Relaxed structures: LaAlO

Biaxial strain was applied to LaAlO in the (001) plane. Positive strain is tensile. Indices refer to the conventional cell of the ordered crystal (P4/nmm). The atoms and the rest of the lattice relaxed, so that the only stress is the imposed one.

LaAlO (P4/nmm), relaxed in OFR2 (VASP):
{"group": "P4/nmm", "origin": 2, "cell": {"a": 3.968, "c": 8.391}, "sites": [["Al", "2c", 0.25, 0.25, 0.4446], ["La", "2c", 0.25, 0.25, 0.8533], ["O", "2a", 0.25, 0.75, 0]]}

LaAlO (P4/nmm), -1% biaxial strain in the (001) plane, relaxed in r2SCAN (VASP):
{"group": "P4/nmm", "origin": 2, "cell": {"a": 3.954, "c": 8.535}, "sites": [["Al", "2c", 0.25, 0.25, 0.4476], ["La", "2c", 0.25, 0.25, 0.8526], ["O", "2a", 0.25, 0.75, 0]]}

LaAlO (P4/nmm), -1% biaxial strain in the (001) plane, relaxed in PBEsol (Quantum ESPRESSO):
{"group": "P4/nmm", "origin": 2, "cell": {"a": 3.919, "c": 8.446}, "sites": [["Al", "2c", 0.25, 0.25, 0.4441], ["La", "2c", 0.25, 0.25, 0.8513], ["O", "2a", 0.25, 0.75, 0]]}

LaAlO (P4/nmm), +1% biaxial strain in the (001) plane, relaxed in r2SCAN (VASP):
{"group": "P4/nmm", "origin": 2, "cell": {"a": 4.033, "c": 8.442}, "sites": [["Al", "2c", 0.25, 0.25, 0.4482], ["La", "2c", 0.25, 0.25, 0.8553], ["O", "2a", 0.25, 0.75, 0]]}

LaAlO (P4/nmm), +1% biaxial strain in the (001) plane, relaxed in PBEsol (Quantum ESPRESSO):
{"group": "P4/nmm", "origin": 2, "cell": {"a": 3.998, "c": 8.344}, "sites": [["Al", "2c", 0.25, 0.25, 0.4452], ["La", "2c", 0.25, 0.25, 0.8541], ["O", "2a", 0.25, 0.75, 0]]}

LaAlO (P4/nmm), +1% biaxial strain in the (001) plane, relaxed in OFR2 (VASP):
{"group": "P4/nmm", "origin": 2, "cell": {"a": 4.007, "c": 8.344}, "sites": [["Al", "2c", 0.25, 0.25, 0.4449], ["La", "2c", 0.25, 0.25, 0.8547], ["O", "2a", 0.25, 0.75, 0]]}

LaAlO (P4/nmm), +2% biaxial strain in the (001) plane, relaxed in r2SCAN (VASP):
{"group": "P4/nmm", "origin": 2, "cell": {"a": 4.073, "c": 8.395}, "sites": [["Al", "2c", 0.25, 0.25, 0.4484], ["La", "2c", 0.25, 0.25, 0.8568], ["O", "2a", 0.25, 0.75, 0]]}

LaAlO (P4/nmm), +2% biaxial strain in the (001) plane, relaxed in PBEsol (Quantum ESPRESSO):
{"group": "P4/nmm", "origin": 2, "cell": {"a": 4.037, "c": 8.293}, "sites": [["Al", "2c", 0.25, 0.25, 0.4454], ["La", "2c", 0.25, 0.25, 0.8556], ["O", "2a", 0.25, 0.75, 0]]}

LaAlO (P4/nmm), +2% biaxial strain in the (001) plane, relaxed in OFR2 (VASP):
{"group": "P4/nmm", "origin": 2, "cell": {"a": 4.047, "c": 8.294}, "sites": [["Al", "2c", 0.25, 0.25, 0.4447], ["La", "2c", 0.25, 0.25, 0.8562], ["O", "2a", 0.25, 0.75, 0]]}

LaAlO (P4/nmm), +2% biaxial strain in the (001) plane, other dimensions held, relaxed in r2SCAN (VASP):
{"group": "P4/nmm", "origin": 2, "cell": {"a": 4.073, "c": 8.489}, "sites": [["Al", "2c", 0.25, 0.25, 0.4493], ["La", "2c", 0.25, 0.25, 0.8575], ["O", "2a", 0.25, 0.75, 0]]}

LaAlO (P4/nmm), +2% biaxial strain in the (001) plane, other dimensions held, relaxed in PBEsol (Quantum ESPRESSO):
{"group": "P4/nmm", "origin": 2, "cell": {"a": 4.037, "c": 8.394}, "sites": [["Al", "2c", 0.25, 0.25, 0.4466], ["La", "2c", 0.25, 0.25, 0.8563], ["O", "2a", 0.25, 0.75, 0]]}

LaAlO (P4/nmm), +2% biaxial strain in the (001) plane, other dimensions held, relaxed in OFR2 (VASP):
{"group": "P4/nmm", "origin": 2, "cell": {"a": 4.047, "c": 8.396}, "sites": [["Al", "2c", 0.25, 0.25, 0.4463], ["La", "2c", 0.25, 0.25, 0.857], ["O", "2a", 0.25, 0.75, 0]]}
